Relaxed structures: Ti6Bi2N

The outermost plane of Bi on both faces of a (0001) film of Ti6Bi2N was replaced by Sc, As or Sb. The film has 27 atoms in its cell. They relaxed, at the in-plane lattice that an earlier step gave it.

A (0001) film of Ti6Bi2N, about 14 Å thick (on the ordered crystal's own axes), relaxed in PBEsol:
27
Lattice="5.9429 0 0 -2.9714 5.1467 0 0 0 25.1048" pbc="T T F"
Bi 0 3.431 6.274
Ti 1.432 0.827 6.611
Ti 4.511 0.827 6.611
Ti 2.971 3.493 6.611
N 0 0 7.783
Ti 0 1.653 8.986
Bi 2.971 1.716 8.95
Ti -1.54 4.32 8.986
Ti 1.54 4.32 8.986
Ti 1.415 0.817 11.301
Ti 4.528 0.817 11.301
Ti 2.971 3.513 11.301
Bi 0 3.431 11.382
N 0 0 12.552
Bi 2.971 1.716 13.723
Ti 0 1.634 13.804
Ti -1.556 4.33 13.804
Ti 1.556 4.33 13.804
Ti 1.432 0.827 16.118
Ti 4.511 0.827 16.118
Ti 2.971 3.494 16.118
Bi 0 3.431 16.154
N 0 0 17.322
Ti 0 1.654 18.494
Ti -1.539 4.32 18.494
Ti 1.539 4.32 18.494
Bi 2.971 1.716 18.831

A (0001) film of Ti6Bi2N, about 14 Å thick (on the ordered crystal's own axes), relaxed in r2SCAN:
27
Lattice="5.9429 0 0 -2.9714 5.1467 0 0 0 25.1048" pbc="T T F"
Bi 0 3.431 6.147
Ti 1.426 0.824 6.497
Ti 4.516 0.824 6.497
Ti 2.971 3.5 6.497
N 0 0 7.708
Ti 0 1.661 8.933
Bi 2.971 1.716 8.878
Ti -1.533 4.316 8.933
Ti 1.533 4.316 8.933
Ti 1.421 0.82 11.27
Ti 4.522 0.82 11.27
Ti 2.971 3.506 11.27
Bi 0 3.431 11.364
N 0 0 12.552
Bi 2.971 1.716 13.741
Ti 0 1.641 13.834
Ti -1.551 4.326 13.834
Ti 1.551 4.326 13.834
Ti 1.439 0.831 16.172
Ti 4.504 0.831 16.172
Bi 0 3.431 16.227
Ti 2.971 3.485 16.172
N 0 0 17.397
Ti 0 1.647 18.607
Ti -1.545 4.323 18.607
Ti 1.545 4.323 18.607
Bi 2.971 1.716 18.958

A (0001) film of Ti6Bi2N, about 14 Å thick (on the ordered crystal's own axes), with Sc for the outermost Bi, spin-polarized, relaxed in PBEsol:
27
Lattice="5.9429 0 0 -2.9714 5.1467 0 0 0 25.5598" pbc="T T F"
Sc 0 3.431 6.637
Ti 1.368 0.79 6.789
Ti 4.574 0.79 6.789
Ti 2.971 3.566 6.789
N 0 0 8.066
Ti 0 1.684 9.192
Bi 2.971 1.716 9.164
Ti -1.513 4.305 9.192
Ti 1.513 4.305 9.192
Ti 1.414 0.816 11.541
Ti 4.529 0.816 11.541
Ti 2.971 3.514 11.541
Bi 0 3.431 11.609
N 0 0 12.78
Ti 0 1.633 14.019
Bi 2.971 1.716 13.95
Ti -1.557 4.33 14.019
Ti 1.557 4.33 14.019
Ti 1.459 0.842 16.368
Ti 4.484 0.842 16.368
Bi 0 3.431 16.396
Ti 2.971 3.462 16.368
N 0 0 17.494
Ti 0 1.58 18.771
Ti -1.603 4.357 18.771
Ti 1.603 4.357 18.771
Sc 2.971 1.716 18.923

A (0001) film of Ti6Bi2N, about 14 Å thick (on the ordered crystal's own axes), with As for the outermost Bi, spin-polarized, relaxed in PBEsol:
27
Lattice="5.9429 0 0 -2.9714 5.1467 0 0 0 25.5598" pbc="T T F"
Ti 1.391 0.803 6.821
Ti 4.552 0.803 6.821
Ti 2.971 3.54 6.821
As 0 3.431 6.987
N 0 0 8.056
Ti 0 1.672 9.208
Bi 2.971 1.716 9.163
Ti -1.524 4.311 9.208
Ti 1.524 4.311 9.208
Ti 1.415 0.817 11.53
Ti 4.528 0.817 11.53
Ti 2.971 3.513 11.53
Bi 0 3.431 11.622
N 0 0 12.78
Bi 2.971 1.716 13.938
Ti 0 1.634 14.03
Ti -1.556 4.33 14.03
Ti 1.556 4.33 14.03
Ti 1.448 0.836 16.352
Ti 4.495 0.836 16.352
Bi 0 3.431 16.397
Ti 2.971 3.475 16.352
N 0 0 17.504
As 2.971 1.716 18.572
Ti 0 1.606 18.739
Ti -1.58 4.344 18.739
Ti 1.58 4.344 18.739

A (0001) film of Ti6Bi2N, about 14 Å thick (on the ordered crystal's own axes), with As for the outermost Bi, spin-polarized, relaxed in r2SCAN (doubtful):
27
Lattice="5.9429 0 0 -2.9714 5.1467 0 0 0 25.5598" pbc="T T F"
Ti 1.415 0.817 6.698
Ti 4.528 0.817 6.698
Ti 2.971 3.513 6.698
As 0 3.431 6.943
N 0 0 7.965
Bi 2.971 1.716 9.095
Ti 0 1.672 9.166
Ti -1.524 4.311 9.166
Ti 1.524 4.311 9.166
Ti 1.421 0.821 11.502
Ti 4.522 0.821 11.502
Ti 2.971 3.505 11.502
Bi 0 3.431 11.602
N 0 0 12.78
Bi 2.971 1.716 13.958
Ti 0 1.641 14.058
Ti -1.55 4.326 14.058
Ti 1.55 4.326 14.058
Ti 1.448 0.836 16.393
Ti 4.495 0.836 16.393
Ti 2.971 3.475 16.393
Bi 0 3.431 16.465
N 0 0 17.595
As 2.971 1.716 18.617
Ti 0 1.633 18.862
Ti -1.557 4.33 18.862
Ti 1.557 4.33 18.862

A (0001) film of Ti6Bi2N, about 14 Å thick (on the ordered crystal's own axes), with Sb for the outermost Bi, spin-polarized, relaxed in PBEsol:
27
Lattice="5.9429 0 0 -2.9714 5.1467 0 0 0 25.5598" pbc="T T F"
Sb 0 3.431 6.705
Ti 1.409 0.814 6.82
Ti 4.534 0.814 6.82
Ti 2.971 3.519 6.82
N 0 0 8.032
Ti 0 1.66 9.214
Bi 2.971 1.716 9.165
Ti -1.533 4.316 9.214
Ti 1.533 4.316 9.214
Ti 1.415 0.817 11.528
Ti 4.528 0.817 11.528
Ti 2.971 3.512 11.528
Bi 0 3.431 11.617
N 0 0 12.78
Bi 2.971 1.716 13.943
Ti 0 1.634 14.032
Ti -1.556 4.33 14.032
Ti 1.556 4.33 14.032
Ti 1.438 0.83 16.346
Ti 4.505 0.83 16.346
Ti 2.971 3.486 16.346
Bi 0 3.431 16.395
N 0 0 17.528
Ti 0 1.627 18.74
Ti -1.562 4.333 18.74
Ti 1.562 4.333 18.74
Sb 2.971 1.716 18.855

A (0001) film of Ti6Bi2N, about 14 Å thick (on the ordered crystal's own axes), with Sb for the outermost Bi, spin-polarized, relaxed in r2SCAN (doubtful):
27
Lattice="5.9429 0 0 -2.9714 5.1467 0 0 0 25.5598" pbc="T T F"
Ti 1.411 0.815 6.68
Ti 4.532 0.815 6.68
Sb 0 3.431 6.657
Ti 2.971 3.517 6.68
N 0 0 7.955
Bi 2.971 1.716 9.087
Ti 0 1.668 9.163
Ti -1.527 4.313 9.163
Ti 1.527 4.313 9.163
Ti 1.421 0.82 11.497
Ti 4.522 0.82 11.497
Ti 2.971 3.506 11.497
Bi 0 3.431 11.602
N 0 0 12.78
Bi 2.971 1.716 13.958
Ti 0 1.641 14.062
Ti -1.551 4.326 14.062
Ti 1.551 4.326 14.062
Ti 1.445 0.834 16.396
Ti 4.498 0.834 16.396
Ti 2.971 3.479 16.396
Bi 0 3.431 16.473
N 0 0 17.605
Ti 0 1.63 18.88
Sb 2.971 1.716 18.902
Ti -1.56 4.332 18.88
Ti 1.56 4.332 18.88
